Relaxed structures from a DFT study of As on In's site in InP (F-43m)

They can include metastable forms, forms that only their symmetry keeps from distorting, and reference structures, such as a clean host or a free molecule. Many lattices were held, and may come from another functional.

A supercell with the defect (1 As, 31 In and 32 P atoms, charge +2), relaxed in r2SCAN:
64
Lattice="0 11.8937 0 -11.8937 0 0 0 0 11.8937" pbc="T T T"
In -5.948 -0.001 0.002
As -0.001 -0.001 0.001
In -5.948 5.946 0.001
In -0.001 5.946 0.002
In -2.969 2.967 0.057
In -8.927 8.925 0.058
P -10.517 1.377 1.375
P -1.375 10.519 1.375
P -4.475 1.488 1.486
P -7.456 4.437 1.479
P -1.486 4.477 1.486
P -10.405 7.418 1.486
P -4.435 7.459 1.479
P -7.416 10.407 1.486
In -2.968 0.055 2.969
In -5.956 2.98 2.982
In -0.057 2.967 2.969
In -8.913 5.937 2.982
In -2.982 5.954 2.982
In -11.838 8.925 2.969
In -5.939 8.912 2.982
In -8.927 11.836 2.969
P -7.456 1.481 4.435
P -10.413 4.437 4.435
P -1.479 7.458 4.435
P -4.435 10.415 4.435
P -1.486 1.488 4.476
P -4.461 4.463 4.46
P -7.431 7.433 4.461
P -10.406 10.408 4.476
In -5.948 -0.001 5.948
In -0.001 -0.001 5.948
In -8.914 2.98 5.939
In -5.948 5.946 5.948
In -0.001 5.946 5.948
In -2.982 8.912 5.939
In -2.982 2.98 5.956
In -8.914 8.912 5.957
P -10.405 1.488 7.416
P -7.431 4.462 7.431
P -4.46 7.433 7.431
P -1.486 10.407 7.416
P -4.435 1.481 7.456
P -1.479 4.437 7.456
P -10.413 7.458 7.456
P -7.456 10.415 7.456
In -8.926 0.056 8.927
In -11.838 2.967 8.927
In -5.939 2.98 8.914
In -2.982 5.937 8.914
In -8.914 5.954 8.914
In -5.956 8.912 8.914
In -0.058 8.925 8.927
In -2.969 11.836 8.927
P -7.416 1.488 10.406
P -4.435 4.437 10.413
P -10.406 4.478 10.406
P -1.486 7.418 10.406
P -7.456 7.458 10.413
P -4.476 10.408 10.406
P -1.375 1.377 10.516
P -10.517 10.519 10.516
In -8.927 2.967 11.838
In -2.969 8.925 11.838

A supercell with the defect (1 As, 107 In and 108 P atoms, charge +2), relaxed in r2SCAN:
216
Lattice="0 17.8406 0 -17.8406 0 0 0 0 17.8406" pbc="T T T"
In -11.864 0.001 0
In -5.977 0 0.001
As -0.001 -0.001 0.001
In -8.92 2.979 -0.001
In -5.929 5.929 0.001
In 0.001 5.976 -0.001
In -14.862 8.921 -0.001
In -2.979 8.92 0
In -11.911 11.911 0.001
In -0.001 11.864 0.001
In -8.921 14.862 0
In -2.967 2.966 0.063
In -14.875 14.874 0.063
P -16.467 1.374 1.372
P -1.375 16.466 1.375
P -10.4 1.49 1.488
P -4.483 1.485 1.487
P -13.417 4.423 1.483
P -7.434 4.462 1.484
P -1.485 4.484 1.486
P -16.351 7.44 1.488
P -10.418 7.423 1.479
P -4.462 7.434 1.485
P -13.379 10.407 1.484
P -7.424 10.416 1.481
P -1.49 10.4 1.49
P -16.356 13.357 1.487
P -10.407 13.379 1.485
P -4.425 13.415 1.486
P -13.357 16.355 1.486
P -7.441 16.351 1.49
In -8.921 0 2.979
In -2.968 0.059 2.968
In -11.894 2.969 2.968
In -5.964 2.988 2.988
In -0.063 2.966 2.967
In -14.872 5.946 2.968
In -8.924 5.95 2.972
In -2.988 5.964 2.988
In -11.891 8.916 2.972
In -5.951 8.923 2.973
In 0 8.92 2.979
In -14.853 11.877 2.988
In -8.918 11.89 2.973
In -2.97 11.892 2.97
In -17.782 14.872 2.968
In -11.877 14.853 2.988
In -5.949 14.871 2.97
In -14.874 17.778 2.967
P -13.418 1.484 4.422
P -16.357 4.423 4.422
P -1.486 13.416 4.425
P -4.425 16.355 4.425
P -7.435 1.484 4.462
P -1.487 1.485 4.483
P -10.412 4.456 4.455
P -4.463 4.463 4.463
P -13.385 7.428 4.455
P -7.435 7.434 4.458
P -1.485 7.434 4.462
P -16.356 10.406 4.462
P -10.407 10.405 4.458
P -4.457 10.411 4.457
P -13.378 13.377 4.463
P -7.43 13.384 4.457
P -16.356 16.354 4.483
P -10.407 16.356 4.462
In -11.911 -0.001 5.929
In -5.931 0.002 5.931
In -14.872 2.969 5.946
In -8.924 2.973 5.95
In -11.894 5.946 5.945
In -0.001 5.929 5.93
In -14.868 8.916 5.95
In -8.921 8.92 5.948
In -17.839 11.91 5.931
In -5.947 11.893 5.947
In -2.97 14.87 5.949
In -0.001 -0.001 5.977
In -2.988 2.987 5.964
In -5.952 5.952 5.953
In -2.973 8.923 5.951
In -11.888 11.888 5.953
In -14.853 14.852 5.964
In -8.918 14.868 5.951
P -16.351 1.489 7.439
P -10.418 1.48 7.423
P -4.462 1.484 7.435
P -13.385 4.456 7.427
P -7.435 4.458 7.435
P -1.484 4.462 7.434
P -16.36 7.423 7.423
P -10.409 7.432 7.432
P -4.458 7.434 7.436
P -13.383 10.406 7.435
P -7.433 10.408 7.433
P -1.48 10.416 7.424
P -16.356 13.379 7.435
P -10.407 13.383 7.435
P -4.457 13.384 7.43
P -13.379 16.356 7.434
P -7.425 16.36 7.424
P -1.49 16.351 7.441
In -14.862 0 8.92
In -8.921 0.002 8.921
In -2.979 0 8.921
In -11.89 2.974 8.915
In -5.95 2.973 8.925
In 0.001 2.979 8.92
In -8.92 5.949 8.92
In -2.972 5.95 8.924
In -14.867 5.95 8.915
In -17.838 8.92 8.921
In -11.892 8.921 8.92
In -5.948 8.92 8.921
In -14.868 11.891 8.924
In -8.921 11.892 8.921
In -2.973 11.89 8.918
In -11.891 14.869 8.924
In -5.951 14.868 8.917
In 0 14.862 8.921
P -13.378 1.486 10.405
P -7.423 1.48 10.418
P -1.488 1.489 10.4
P -16.355 4.463 10.405
P -10.405 4.459 10.405
P -4.455 4.456 10.412
P -13.382 7.436 10.405
P -7.432 7.432 10.409
P -1.479 7.423 10.417
P -16.36 10.418 10.418
P -10.409 10.409 10.408
P -4.458 10.405 10.407
P -13.385 13.386 10.412
P -7.436 13.383 10.407
P -1.485 13.379 10.407
P -16.351 16.352 10.401
P -10.418 16.361 10.417
P -4.462 16.356 10.407
In -11.911 0.004 11.91
In -5.93 -0.001 11.911
In 0.001 0.001 11.864
In -14.851 2.989 11.876
In -8.915 2.974 11.89
In -2.968 2.969 11.894
In -17.837 5.93 11.911
In -5.945 5.946 11.894
In -11.887 5.954 11.887
In -14.867 8.925 11.89
In -8.92 8.921 11.892
In -2.972 8.916 11.891
In -11.894 11.895 11.894
In -5.953 11.888 11.889
In -0.001 11.911 11.911
In -14.872 14.872 11.894
In -8.924 14.869 11.891
In -2.988 14.853 11.877
P -16.353 1.488 13.357
P -10.405 1.486 13.378
P -4.422 1.484 13.418
P -1.483 4.423 13.417
P -13.376 4.464 13.376
P -7.427 4.456 13.385
P -16.355 7.435 13.378
P -10.405 7.436 13.382
P -4.455 7.428 13.385
P -13.385 10.414 13.385
P -7.435 10.406 13.383
P -1.484 10.407 13.379
P -16.357 13.419 13.418
P -10.412 13.386 13.385
P -4.463 13.378 13.378
P -13.417 16.358 13.417
P -7.434 16.356 13.379
P -1.486 16.355 13.357
In -8.92 0 14.862
In -14.874 0.062 14.874
In -17.778 2.967 14.874
In -11.875 2.989 14.851
In -5.946 2.969 14.872
In -2.968 5.947 14.872
In -14.851 5.965 14.851
In -8.915 5.951 14.867
In -11.89 8.925 14.867
In -5.95 8.916 14.868
In 0.001 8.921 14.862
In -14.872 11.895 14.872
In -8.924 11.891 14.868
In -2.988 11.877 14.853
In -11.894 14.873 14.872
In -5.964 14.853 14.853
In -0.063 14.874 14.874
In -2.967 17.778 14.874
P -13.356 1.487 16.353
P -7.439 1.489 16.351
P -4.422 4.423 16.357
P -16.353 4.484 16.353
P -10.405 4.463 16.355
P -13.378 7.435 16.355
P -7.423 7.423 16.36
P -1.488 7.44 16.351
P -16.351 10.401 16.351
P -10.418 10.418 16.36
P -4.462 10.406 16.356
P -13.418 13.419 16.357
P -7.434 13.379 16.356
P -1.487 13.357 16.356
P -10.4 16.352 16.351
P -4.483 16.354 16.356
P -1.372 1.374 16.467
P -16.467 16.469 16.467
In -14.874 2.967 17.778
In -11.91 5.93 17.837
In -8.921 8.92 17.838
In -5.931 11.91 17.839
In -2.968 14.872 17.782

A supercell with the defect (1 As, 31 In and 32 P atoms, charge +2), relaxed in HSE06 with r2SCAN's correction to the forces for the k-mesh:
64
Lattice="0 11.8446 0 -11.8446 0 0 0 0 11.8446" pbc="T T T"
In -5.923 0 0.001
As -0.001 -0.001 0
In -5.923 5.922 0.002
In -0.001 5.922 0.001
In -2.959 2.957 0.059
In -8.888 8.886 0.059
P -10.473 1.371 1.371
P -1.37 10.474 1.37
P -4.457 1.482 1.48
P -7.426 4.419 1.472
P -1.48 4.459 1.48
P -10.362 7.387 1.48
P -4.417 7.428 1.472
P -7.386 10.364 1.48
In -2.958 0.057 2.958
In -5.932 2.968 2.969
In -0.059 2.957 2.959
In -8.876 5.913 2.969
In -2.969 5.931 2.969
In -11.787 8.886 2.959
In -5.914 8.875 2.969
In -8.888 11.785 2.959
P -7.425 1.475 4.417
P -10.37 4.419 4.418
P -4.442 4.444 4.442
P -7.401 7.403 4.442
P -1.472 7.428 4.417
P -4.417 10.372 4.417
P -1.48 1.482 4.457
P -10.362 10.365 4.458
In -0.001 -0.001 5.924
In -8.877 2.968 5.914
In -2.969 2.968 5.932
In -5.923 5.922 5.923
In -0.002 5.922 5.923
In -8.877 8.876 5.932
In -2.969 8.875 5.914
In -5.923 11.843 5.923
P -10.363 1.482 7.387
P -4.418 1.475 7.425
P -7.401 4.444 7.401
P -1.473 4.419 7.426
P -10.37 7.427 7.425
P -4.442 7.403 7.401
P -7.425 10.372 7.426
P -1.48 10.364 7.386
In -8.888 0.057 8.889
In -11.788 2.956 8.889
In -5.915 2.968 8.877
In -8.877 5.93 8.877
In -2.969 5.913 8.877
In -5.932 8.876 8.877
In -0.059 8.886 8.888
In -2.959 11.785 8.888
P -7.386 1.482 10.363
P -4.418 4.419 10.37
P -10.363 4.459 10.363
P -7.425 7.427 10.37
P -1.48 7.387 10.363
P -4.457 10.365 10.363
P -1.371 1.371 10.473
P -10.473 10.474 10.473
In -8.889 2.956 11.788
In -2.958 8.887 11.787

A supercell with the defect (1 As, 31 In and 32 P atoms, charge +2), relaxed in PBEsol with r2SCAN's correction to the forces for the k-mesh:
64
Lattice="0 11.8636 0 -11.8636 0 0 0 0 11.8636" pbc="T T T"
In -5.932 0 0
In -5.932 5.931 0
In 0 5.931 0
As -0.002 11.861 0.002
In -2.959 2.957 0.057
In -8.906 8.905 0.057
P -10.486 1.378 1.377
P -1.377 10.486 1.377
P -4.465 1.484 1.483
P -7.437 4.426 1.475
P -1.482 4.468 1.482
P -10.379 7.398 1.483
P -4.425 7.438 1.476
P -7.396 10.381 1.482
In -2.961 0.054 2.961
In -5.942 2.973 2.975
In -0.057 2.957 2.959
In -8.891 5.922 2.975
In -2.975 5.939 2.975
In -11.81 8.903 2.961
In -5.925 8.889 2.975
In -8.906 11.807 2.96
P -7.438 1.477 4.424
P -10.387 4.426 4.424
P -4.449 4.451 4.449
P -7.413 7.414 4.449
P -1.476 7.438 4.425
P -4.425 10.388 4.425
P -1.483 1.484 4.465
P -10.379 10.38 4.466
In -5.932 0 5.932
In 0 0 5.932
In -8.89 2.974 5.923
In -2.975 2.973 5.942
In -5.932 5.932 5.932
In 0 5.931 5.933
In -8.891 8.889 5.942
In -2.975 8.889 5.925
P -10.378 1.486 7.396
P -4.424 1.477 7.438
P -1.475 4.426 7.437
P -7.411 4.453 7.411
P -10.387 7.44 7.438
P -4.449 7.414 7.413
P -7.437 10.389 7.437
P -1.482 10.381 7.396
In -8.905 0.054 8.906
In -11.81 2.958 8.906
In -5.923 2.974 8.89
In -8.89 5.94 8.89
In -2.975 5.922 8.891
In -5.941 8.889 8.891
In -0.057 8.904 8.906
In -2.959 11.807 8.906
P -7.396 1.486 10.378
P -4.424 4.426 10.387
P -10.378 4.468 10.378
P -7.438 7.44 10.387
P -1.483 7.398 10.379
P -4.465 10.38 10.379
P -1.377 1.378 10.485
P -10.485 10.487 10.485
In -8.906 2.958 11.81
In -2.961 8.903 11.81
